Relaxed structures: AsS

In AsS at 3 GPa, every S atom was replaced by O, Se or Te. Each began in the structure of AsS, and the atoms and the lattice relaxed at 3 GPa within its symmetry.

AsO (C2/c), at 3 GPa, relaxed in r2SCAN+D3(BJ) (VASP):
{"group": "C2/c", "cell": {"a": 8.636, "b": 8.645, "c": 6.809, "beta": 102.15}, "sites": [["As", "8f", 0.0167, 0.2052, 0.527], ["As", "8f", 0.1692, 0.4174, 0.8803], ["O", "4e", 0, 0.0991, 0.75], ["O", "4e", 0, 0.4683, 0.25], ["O", "8f", 0.1869, 0.3149, 0.6562]]}

AsO (C2/c), at 3 GPa, relaxed in rev-vdW-DF2 (VASP):
{"group": "C2/c", "cell": {"a": 8.716, "b": 8.499, "c": 6.884, "beta": 103.54}, "sites": [["As", "8f", 0.0117, 0.2088, 0.5236], ["As", "8f", 0.1737, 0.4276, 0.8819], ["O", "4e", 0, 0.0999, 0.75], ["O", "4e", 0, 0.4543, 0.25], ["O", "8f", 0.1855, 0.3235, 0.653]]}

AsSe (C2/c), at 3 GPa, relaxed in r2SCAN+D3(BJ) (VASP):
{"group": "C2/c", "cell": {"a": 9.953, "b": 8.703, "c": 9.067, "beta": 104.25}, "sites": [["As", "8f", 0.0194, 0.2016, 0.9537], ["As", "8f", 0.1717, 0.4113, 0.8792], ["Se", "4e", 0, 0.0233, 0.75], ["Se", "4e", 0, 0.412, 0.25], ["Se", "8f", 0.2047, 0.3095, 0.6479]]}

AsSe (C2/c), at 3 GPa, relaxed in rev-vdW-DF2 (VASP):
{"group": "C2/c", "cell": {"a": 9.875, "b": 8.549, "c": 9.155, "beta": 104.39}, "sites": [["As", "8f", 0.0256, 0.2058, 0.959], ["As", "8f", 0.1786, 0.4226, 0.8801], ["Se", "4e", 0, 0.0224, 0.75], ["Se", "4e", 0, 0.3958, 0.25], ["Se", "8f", 0.205, 0.3201, 0.641]]}

AsTe (C2/c), at 3 GPa, relaxed in r2SCAN+D3(BJ) (VASP):
{"group": "C2/c", "cell": {"a": 10.174, "b": 9.095, "c": 9.614, "beta": 103.45}, "sites": [["As", "8f", 0.0307, 0.2074, 0.9598], ["As", "8f", 0.1753, 0.4058, 0.8889], ["Te", "4e", 0, 0.0151, 0.75], ["Te", "4e", 0, 0.402, 0.25], ["Te", "8f", 0.2116, 0.3206, 0.6395]]}

AsTe (C2/c), at 3 GPa, relaxed in rev-vdW-DF2 (VASP):
{"group": "C2/c", "cell": {"a": 10.016, "b": 9.077, "c": 9.604, "beta": 103.16}, "sites": [["As", "8f", 0.0363, 0.2117, 0.9696], ["As", "8f", 0.1835, 0.4146, 0.8971], ["Te", "4e", 0, 0.0181, 0.75], ["Te", "4e", 0, 0.3917, 0.25], ["Te", "8f", 0.2153, 0.3275, 0.6385]]}
